Relaxed structures: Li2Sr2CTe

Films of Li2Sr2CTe with (100) faces were cut to different thicknesses. Each has the bulk's composition, and bare surfaces. Indices refer to the conventional cell of the ordered crystal (Pmn21). The in-plane lattice was held at the bulk's, and all atoms relaxed.

The (100) surface of Li2Sr2CTe (Pmn21), 4.1 Å film, relaxed in PBEsol (GPAW):
12
Lattice="7.5149 0 0 0 8.4519 0 0 0 15.0548" pbc="T T F"
Sr 5.421 1.241 5.957
Sr 1.125 3.484 6.346
Li 0.776 7.217 6.58
Te 3.647 7.166 6.885
Li 5.51 5.088 7.199
C 7.502 1.159 7.269
C 0.013 5.385 7.785
Li 2.005 0.862 7.856
Te 3.868 2.94 8.17
Li 6.739 2.991 8.474
Sr 6.39 7.71 8.709
Sr 2.093 5.467 9.098

The (100) surface of Li2Sr2CTe (Pmn21), 6.2 Å film, relaxed in PBEsol (GPAW):
18
Lattice="7.5149 0 0 0 8.4519 0 0 0 17.1097" pbc="T T F"
Sr 2.807 4.355 5.386
Li 6.719 4.469 5.898
Te 3.045 7.536 6.272
Li 0.528 0.027 6.78
Sr 5.39 1.652 6.764
C 6.582 4.182 7.907
C 6.9 0.248 8.555
Li 2.381 0.574 8.555
Li 0.38 2.469 8.555
Te 3.067 3.224 8.555
Sr 1.145 5.894 8.555
Sr 5.19 6.539 8.555
C 6.582 4.182 9.202
Li 0.528 0.027 10.33
Sr 5.39 1.652 10.346
Te 3.045 7.536 10.837
Li 6.719 4.469 11.212
Sr 2.807 4.355 11.724

The (100) surface of Li2Sr2CTe (Pmn21), 8.2 Å film, relaxed in PBEsol (GPAW):
24
Lattice="7.5149 0 0 0 8.4519 0 0 0 19.1645" pbc="T T F"
Sr 1.838 4.443 5.625
Li 5.773 5.206 5.98
Te 3.559 7.22 6.249
Sr 5.943 1.137 6.549
Li 0.578 7.227 6.713
C 0.024 5.246 7.016
Li 1.871 0.785 7.674
Te 3.817 3.153 7.945
C 7.416 0.275 8.435
Li 7.079 3.771 8.407
Sr 5.917 6.505 8.724
Sr 1.809 5.744 8.945
Sr 5.706 1.518 10.219
Sr 1.598 2.279 10.44
C 0.099 4.501 10.729
Li 0.436 7.997 10.758
Te 3.698 7.379 11.22
Li 5.644 5.011 11.491
C 7.49 1.02 12.148
Li 6.937 3.001 12.451
Sr 1.572 5.363 12.615
Te 3.956 2.994 12.915
Li 1.742 0.98 13.184
Sr 5.676 0.217 13.54
